Relaxed structures: SrAu2Ag2

In SrAu2Ag2, one Ag atom in 10 was replaced by Li, In or Pb. All runs used one cell of 25 atoms, in which the atoms and the lattice relaxed.

SrAu2Ag2 (I4/mmm), relaxed in HISS:
{"group": "I4/mmm", "cell": {"a": 4.218, "c": 13.037}, "sites": [["Ag", "4d", 0, 0.5, 0.25], ["Au", "4e", 0, 0, 0.396], ["Sr", "2a", 0, 0, 0]]}

Li substituting for Ag in SrAu2Ag2 (I4/mmm), 1 in 10, relaxed in r2SCAN:
{"group": "I-4", "cell": {"a": 9.365, "c": 12.875}, "sites": [["Ag", "2a", 0, 0, 0], ["Ag", "8g", 0.1006, 0.6974, 0.4993], ["Ag", "8g", 0.1037, 0.6998, 0.9999], ["Au", "4f", 0, 0.5, 0.6452], ["Au", "8g", 0.0968, 0.1929, 0.3574], ["Au", "8g", 0.0983, 0.2008, 0.1461], ["Li", "2b", 0, 0, 0.5], ["Sr", "2c", 0, 0.5, 0.25], ["Sr", "8g", 0.1016, 0.2021, 0.7534]]}

Li substituting for Ag in SrAu2Ag2 (I4/mmm), 1 in 10, relaxed in PBEsol:
{"group": "I-4", "cell": {"a": 9.244, "c": 12.761}, "sites": [["Ag", "2a", 0, 0, 0], ["Ag", "8g", 0.1007, 0.6974, 0.4994], ["Ag", "8g", 0.1036, 0.6997, 0.0001], ["Au", "4f", 0, 0.5, 0.6453], ["Au", "8g", 0.0969, 0.1935, 0.3569], ["Au", "8g", 0.0987, 0.2002, 0.1462], ["Li", "2b", 0, 0, 0.5], ["Sr", "2c", 0, 0.5, 0.25], ["Sr", "8g", 0.1017, 0.2022, 0.754]]}

Li substituting for Ag in SrAu2Ag2 (I4/mmm), 1 in 10, relaxed in HSE06:
{"group": "I-4", "cell": {"a": 9.434, "c": 12.971}, "sites": [["Ag", "2a", 0, 0, 0], ["Ag", "8g", 0.1004, 0.6983, 0.4996], ["Ag", "8g", 0.1038, 0.6992, 0.0003], ["Au", "4f", 0, 0.5, 0.6456], ["Au", "8g", 0.0963, 0.1927, 0.3562], ["Au", "8g", 0.099, 0.2007, 0.1462], ["Li", "2b", 0, 0, 0.5], ["Sr", "2c", 0, 0.5, 0.25], ["Sr", "8g", 0.1017, 0.2023, 0.7546]]}

Li substituting for Ag in SrAu2Ag2 (I4/mmm), 1 in 10, relaxed in HISS:
{"group": "I-4", "cell": {"a": 9.433, "c": 12.999}, "sites": [["Ag", "2a", 0, 0, 0], ["Ag", "8g", 0.1005, 0.698, 0.4995], ["Ag", "8g", 0.1038, 0.6993, 0.0002], ["Au", "4f", 0, 0.5, 0.6458], ["Au", "8g", 0.0966, 0.1934, 0.356], ["Au", "8g", 0.0989, 0.2006, 0.1463], ["Li", "2b", 0, 0, 0.5], ["Sr", "2c", 0, 0.5, 0.25], ["Sr", "8g", 0.1016, 0.2022, 0.7544]]}

In substituting for Ag in SrAu2Ag2 (I4/mmm), 1 in 10, relaxed in r2SCAN:
{"group": "I-4", "cell": {"a": 9.369, "c": 13.01}, "sites": [["Ag", "2a", 0, 0, 0], ["Ag", "8g", 0.1012, 0.6924, 0.4996], ["Ag", "8g", 0.1027, 0.701, 0.0017], ["Au", "4f", 0, 0.5, 0.6458], ["Au", "8g", 0.0972, 0.1942, 0.3551], ["Au", "8g", 0.1006, 0.2005, 0.1462], ["In", "2b", 0, 0, 0.5], ["Sr", "2c", 0, 0.5, 0.25], ["Sr", "8g", 0.1011, 0.2004, 0.7548]]}

In substituting for Ag in SrAu2Ag2 (I4/mmm), 1 in 10, relaxed in PBEsol:
{"group": "I-4", "cell": {"a": 9.241, "c": 12.908}, "sites": [["Ag", "2a", 0, 0, 0], ["Ag", "8g", 0.1007, 0.6936, 0.4999], ["Ag", "8g", 0.1026, 0.7005, 0.0014], ["Au", "4f", 0, 0.5, 0.646], ["Au", "8g", 0.0974, 0.1951, 0.3542], ["Au", "8g", 0.1007, 0.2009, 0.1458], ["In", "2b", 0, 0, 0.5], ["Sr", "2c", 0, 0.5, 0.25], ["Sr", "8g", 0.1008, 0.2005, 0.7557]]}

In substituting for Ag in SrAu2Ag2 (I4/mmm), 1 in 10, relaxed in HSE06:
{"group": "I-4", "cell": {"a": 9.428, "c": 13.115}, "sites": [["Ag", "2a", 0, 0, 0], ["Ag", "8g", 0.1006, 0.6936, 0.4998], ["Ag", "8g", 0.1029, 0.7003, 0.0023], ["Au", "4f", 0, 0.5, 0.6463], ["Au", "8g", 0.096, 0.1922, 0.3539], ["Au", "8g", 0.1013, 0.2011, 0.1464], ["In", "2b", 0, 0, 0.5], ["Sr", "2c", 0, 0.5, 0.25], ["Sr", "8g", 0.1015, 0.2004, 0.7562]]}

In substituting for Ag in SrAu2Ag2 (I4/mmm), 1 in 10, relaxed in HISS:
{"group": "I-4", "cell": {"a": 9.415, "c": 13.15}, "sites": [["Ag", "2a", 0, 0, 0], ["Ag", "8g", 0.1005, 0.694, 0.4999], ["Ag", "8g", 0.1027, 0.7002, 0.0025], ["Au", "4f", 0, 0.5, 0.6465], ["Au", "8g", 0.0954, 0.1909, 0.3536], ["Au", "8g", 0.1017, 0.2013, 0.1467], ["In", "2b", 0, 0, 0.5], ["Sr", "2c", 0, 0.5, 0.25], ["Sr", "8g", 0.1017, 0.2005, 0.7565]]}

Pb substituting for Ag in SrAu2Ag2 (I4/mmm), 1 in 10, relaxed in r2SCAN:
{"group": "I-4", "cell": {"a": 9.403, "c": 13.053}, "sites": [["Ag", "2a", 0, 0, 0], ["Ag", "8g", 0.102, 0.6867, 0.4989], ["Ag", "8g", 0.1027, 0.7032, 0], ["Au", "4f", 0, 0.5, 0.6464], ["Au", "8g", 0.0987, 0.1989, 0.1464], ["Au", "8g", 0.1025, 0.2027, 0.3542], ["Pb", "2b", 0, 0, 0.5], ["Sr", "2c", 0, 0.5, 0.25], ["Sr", "8g", 0.1003, 0.1996, 0.752]]}

Pb substituting for Ag in SrAu2Ag2 (I4/mmm), 1 in 10, relaxed in PBEsol:
{"group": "I-4", "cell": {"a": 9.289, "c": 12.918}, "sites": [["Ag", "2a", 0, 0, 0], ["Ag", "8g", 0.1018, 0.687, 0.4989], ["Ag", "8g", 0.103, 0.7032, 0.9992], ["Au", "4f", 0, 0.5, 0.6464], ["Au", "8g", 0.0976, 0.1992, 0.1463], ["Au", "8g", 0.1031, 0.2033, 0.354], ["Pb", "2b", 0, 0, 0.5], ["Sr", "2c", 0, 0.5, 0.25], ["Sr", "8g", 0.1, 0.1999, 0.7519]]}

Pb substituting for Ag in SrAu2Ag2 (I4/mmm), 1 in 10, relaxed in HSE06:
{"group": "I-4", "cell": {"a": 9.467, "c": 13.142}, "sites": [["Ag", "2a", 0, 0, 0], ["Ag", "8g", 0.1015, 0.6869, 0.4988], ["Ag", "8g", 0.1031, 0.7033, 0.0005], ["Au", "4f", 0, 0.5, 0.6467], ["Au", "8g", 0.0992, 0.1992, 0.1469], ["Au", "8g", 0.1015, 0.2005, 0.3537], ["Pb", "2b", 0, 0, 0.5], ["Sr", "2c", 0, 0.5, 0.25], ["Sr", "8g", 0.1007, 0.1996, 0.7527]]}

Pb substituting for Ag in SrAu2Ag2 (I4/mmm), 1 in 10, relaxed in HISS:
{"group": "I-4", "cell": {"a": 9.459, "c": 13.167}, "sites": [["Ag", "2a", 0, 0, 0], ["Ag", "8g", 0.1015, 0.6869, 0.4988], ["Ag", "8g", 0.1029, 0.7035, 0.0008], ["Au", "4f", 0, 0.5, 0.6469], ["Au", "8g", 0.0994, 0.1992, 0.1473], ["Au", "8g", 0.101, 0.1993, 0.3538], ["Pb", "2b", 0, 0, 0.5], ["Sr", "2c", 0, 0.5, 0.25], ["Sr", "8g", 0.1009, 0.1996, 0.7527]]}
